Relaxed structures: Sr2SbBr

In Sr2SbBr, every Sr atom was replaced by Ca or Ba. Each began in the structure of Sr2SbBr, and the atoms and the lattice relaxed within its symmetry.

Sr2SbBr (P4/mmm), relaxed in PBEsol (VASP):
{"group": "P4/mmm", "cell": {"a": 4.648, "c": 6.391}, "sites": [["Br", "1c", 0.5, 0.5, 0], ["Sb", "1b", 0, 0, 0.5], ["Sr", "1a", 0, 0, 0], ["Sr", "1d", 0.5, 0.5, 0.5]]}

Sr2SbBr (P4/mmm), relaxed in SOGGA (VASP):
{"group": "P4/mmm", "cell": {"a": 4.63, "c": 6.377}, "sites": [["Br", "1c", 0.5, 0.5, 0], ["Sb", "1b", 0, 0, 0.5], ["Sr", "1a", 0, 0, 0], ["Sr", "1d", 0.5, 0.5, 0.5]]}

Sr2SbBr (P4/mmm), relaxed in AM05 (SIESTA):
{"group": "P4/mmm", "cell": {"a": 4.684, "c": 6.41}, "sites": [["Br", "1c", 0.5, 0.5, 0], ["Sb", "1b", 0, 0, 0.5], ["Sr", "1a", 0, 0, 0], ["Sr", "1d", 0.5, 0.5, 0.5]]}

Ca2SbBr (P4/mmm), relaxed in PBEsol (VASP):
{"group": "P4/mmm", "cell": {"a": 4.427, "c": 6.059}, "sites": [["Br", "1c", 0.5, 0.5, 0], ["Ca", "1a", 0, 0, 0], ["Ca", "1d", 0.5, 0.5, 0.5], ["Sb", "1b", 0, 0, 0.5]]}

Ca2SbBr (P4/mmm), relaxed in SOGGA (VASP):
{"group": "P4/mmm", "cell": {"a": 4.411, "c": 6.048}, "sites": [["Br", "1c", 0.5, 0.5, 0], ["Ca", "1a", 0, 0, 0], ["Ca", "1d", 0.5, 0.5, 0.5], ["Sb", "1b", 0, 0, 0.5]]}

Ca2SbBr (P4/mmm), relaxed in AM05 (SIESTA):
{"group": "P4/mmm", "cell": {"a": 4.458, "c": 6.084}, "sites": [["Br", "1c", 0.5, 0.5, 0], ["Ca", "1a", 0, 0, 0], ["Ca", "1d", 0.5, 0.5, 0.5], ["Sb", "1b", 0, 0, 0.5]]}

Ba2SbBr (P4/mmm), relaxed in PBEsol (VASP):
{"group": "P4/mmm", "cell": {"a": 4.857, "c": 6.729}, "sites": [["Ba", "1a", 0, 0, 0], ["Ba", "1d", 0.5, 0.5, 0.5], ["Br", "1c", 0.5, 0.5, 0], ["Sb", "1b", 0, 0, 0.5]]}

Ba2SbBr (P4/mmm), relaxed in SOGGA (VASP):
{"group": "P4/mmm", "cell": {"a": 4.835, "c": 6.709}, "sites": [["Ba", "1a", 0, 0, 0], ["Ba", "1d", 0.5, 0.5, 0.5], ["Br", "1c", 0.5, 0.5, 0], ["Sb", "1b", 0, 0, 0.5]]}

Ba2SbBr (P4/mmm), relaxed in AM05 (SIESTA):
{"group": "P4/mmm", "cell": {"a": 4.905, "c": 6.754}, "sites": [["Ba", "1a", 0, 0, 0], ["Ba", "1d", 0.5, 0.5, 0.5], ["Br", "1c", 0.5, 0.5, 0], ["Sb", "1b", 0, 0, 0.5]]}

Ba2SbBr (P4/mmm), held on the lattice of Sr2SbBr, relaxed in r2SCAN (VASP):
{"group": "P4/mmm", "cell": {"a": 4.724, "c": 6.464}, "sites": [["Ba", "1a", 0, 0, 0], ["Ba", "1d", 0.5, 0.5, 0.5], ["Br", "1c", 0.5, 0.5, 0], ["Sb", "1b", 0, 0, 0.5]]}

Ba2SbBr (P4/mmm), held on the lattice of Sr2SbBr, relaxed in PBEsol (VASP):
{"group": "P4/mmm", "cell": {"a": 4.647, "c": 6.392}, "sites": [["Ba", "1a", 0, 0, 0], ["Ba", "1d", 0.5, 0.5, 0.5], ["Br", "1c", 0.5, 0.5, 0], ["Sb", "1b", 0, 0, 0.5]]}

Ba2SbBr (P4/mmm), held on the lattice of Sr2SbBr, relaxed in SOGGA (VASP):
{"group": "P4/mmm", "cell": {"a": 4.629, "c": 6.377}, "sites": [["Ba", "1a", 0, 0, 0], ["Ba", "1d", 0.5, 0.5, 0.5], ["Br", "1c", 0.5, 0.5, 0], ["Sb", "1b", 0, 0, 0.5]]}

Ba2SbBr (P4/mmm), held on the lattice of Sr2SbBr, relaxed in AM05 (SIESTA):
{"group": "P4/mmm", "cell": {"a": 4.684, "c": 6.411}, "sites": [["Ba", "1a", 0, 0, 0], ["Ba", "1d", 0.5, 0.5, 0.5], ["Br", "1c", 0.5, 0.5, 0], ["Sb", "1b", 0, 0, 0.5]]}
